Relaxed structures: In2PAs

Biaxial strain was applied to In2PAs in the (001) plane. Positive strain is tensile. The atoms and the rest of the lattice relaxed, so that the only stress is the imposed one.

In2PAs (F-43m), -0.8% biaxial strain in the (001) plane, relaxed in PBEsol (GPAW):
{"group": "I-4m2", "cell": {"a": 8.378, "c": 12.05}, "sites": [["As", "8i", 0, 0.2489, 0.6246], ["In", "2c", 0, 0.5, 0.25], ["In", "2d", 0, 0.5, 0.75], ["In", "4e", 0, 0, 0.245], ["In", "8g", 0.2453, 0.2453, 0], ["P", "8i", 0, 0.2507, 0.1252]]}

In2PAs (F-43m), -1.6% biaxial strain in the (001) plane, relaxed in PBEsol (GPAW):
{"group": "I-4m2", "cell": {"a": 8.311, "c": 12.155}, "sites": [["As", "8i", 0, 0.2487, 0.6247], ["In", "2c", 0, 0.5, 0.25], ["In", "2d", 0, 0.5, 0.75], ["In", "4e", 0, 0, 0.2448], ["In", "8g", 0.2454, 0.2454, 0], ["P", "8i", 0, 0.2509, 0.1251]]}

In2PAs (F-43m), -2.4% biaxial strain in the (001) plane, relaxed in PBEsol (GPAW):
{"group": "I-4m2", "cell": {"a": 8.243, "c": 12.259}, "sites": [["As", "8i", 0, 0.2484, 0.6249], ["In", "2c", 0, 0.5, 0.25], ["In", "2d", 0, 0.5, 0.75], ["In", "4e", 0, 0, 0.2443], ["In", "8g", 0.2456, 0.2456, 0], ["P", "8i", 0, 0.2512, 0.1249]]}

In2PAs (F-43m), -2.4% biaxial strain in the (001) plane, other dimensions held, relaxed in PBEsol (GPAW):
{"group": "I-4m2", "cell": {"a": 8.243, "c": 11.944}, "sites": [["As", "8i", 0, 0.2485, 0.6246], ["In", "2c", 0, 0.5, 0.25], ["In", "2d", 0, 0.5, 0.75], ["In", "4e", 0, 0, 0.2446], ["In", "8g", 0.2453, 0.2453, 0], ["P", "8i", 0, 0.2511, 0.1252]]}
